Computed properties of Ti3SSe5 (P3m1)

Ti3SSe5 was modelled from Pt3SSe5 (P3m1; itself made from PtSe2 by substitution) by replacing Pt by Ti.

The geometry is from PBE+D3(BJ) (GPAW, 550 eV cutoff) under symmetry constraints. Single-point runs followed with r2SCAN+rVV10 (VASP).

Computing times, on virtual CPUs of a shared server
Method | k-points | One run
PBE+D3(BJ) (GPAW) | 10×10×2 | 2.4 min on 2 CPUs
r2SCAN+rVV10 (VASP) | 10×10×2 | not given
HSEsol (VASP) | 6×6×1 | not given
One run is the wall time to compute the 9-atom cell from scratch, at fixed geometry with those k-points, plus any analysis of its bands, orbitals and charges, which differs between methods.

The cell's proportions changed by 32% as it relaxed. The density of states is a broadened average over interpolated bands, and can be 20% or more from the value at the Fermi level itself. The formation energy's elemental references include the S8 molecule.

The crystal is trigonal (P3m1). Its primitive cell in extended XYZ format, in Å:
9
Lattice="1.7295 2.9956 0 -3.4591 0 0 0 0 17.408" pbc="T T T"
S 0 0 1.477
Se 0 0 13.179
Se 0 1.997 15.932
Se 0 0 7.314
Se 0 1.997 10.052
Se 0 1.997 4.186
Ti -1.73 0.999 0.127
Ti -1.73 0.999 11.617
Ti -1.73 0.999 5.749

Property | Method and value
Formation energy (eV/atom) | PBE+D3(BJ) gives −1.175
Volume per atom (Å³) | PBE+D3(BJ) gives 20.04
Density of states at E_F (states/eV per atom) | PBE+D3(BJ) gives 0.30, r2SCAN+rVV10 gives 0.23

It has no band gap in PBE+D3(BJ), and the states at the Fermi level are mainly Ti d and Se p. The tight-binding model GFN1-xTB has no result, as it relaxes the crystal to another structure.